Crystal record: TmNi2Al3 (P6/mmm)

The starting structure is Materials Project mp-1190028.

Method
VASP relaxed the atoms and the lattice in PBE, with PBE PAW potentials (Al, Ni_pv, Tm_3), a 520 eV cutoff, Gaussian smearing of 0.1 eV and 4×4×7 k-points along the computed cell's own vectors. The spins are collinear and spin–orbit coupling is left out, so no moment has an orbital part. An atom's moment is the part within a sphere round it, so the atoms' moments needn't add up to the cell's.

Computing times, on virtual CPUs of a shared server
Method | k-points | Work | Runs | Total CPU time
PBE (VASP) | 4×4×7 | 1 cell of 18 atoms, relaxed | 5 | 1.8 h
A total includes any relaxation, mostly from another method's geometry, and further runs for band edges, spin states, other properties or references, whose cells and meshes can differ.

The 4f electrons of Tm are frozen in the core, as in Tm³⁺, so no computed moment includes theirs. By Hund's rules the free ion has 7 μB, from spin and orbit together, and a crystal's field can lower that. The PBE formation energy is against the pure elements, each relaxed by the same method, and has no fitted corrections. In a test on known compounds, such values lay typically 0.05 eV per atom from measured enthalpies, and over 0.18 in one case of ten. It doesn't show whether the crystal is stable against other compounds.

Structure
The crystal is hexagonal, P6/mmm (No. 191), with a = 8.955 Å, c = 4.055 Å. These and the sites are of the conventional cell, and the computed one has 18 atoms.

Element | Site | Position | Spin moment in PBE, without the 4f electrons of Tm (μB)
Al | 3f | 0, 1/2, 0 | 0.00
Al | 6k | 0, 0.2973, 1/2 | 0.00
Ni | 6l | 0.1817, 0.3633, 0 | 0.00
Tm | 1a | 0, 0, 0 | 0.00
Tm | 2d | 1/3, 2/3, 1/2 | 0.00

Results
Net spin moment of the 18-atom cell, without the 4f electrons of Tm: PBE gives 0.00 μB
Formation energy: PBE gives −0.659 eV/atom
Volume: PBE gives 15.64 Å³ per atom

In PBE the state given has no atom with a moment of 0.1 μB or more, and no gap or one of under 0.1 eV. Its spins started with sizes of 1.5 μB on Ni. The crystal was first relaxed from a start with parallel spins, and two other patterns of signs were then tried at that geometry. Both ended with much the same moments as the first. An order that wasn't tried may lie lower. The relaxation kept the symmetry of the atoms and their starting spins. Any distortions of under 0.02 Å were then averaged out.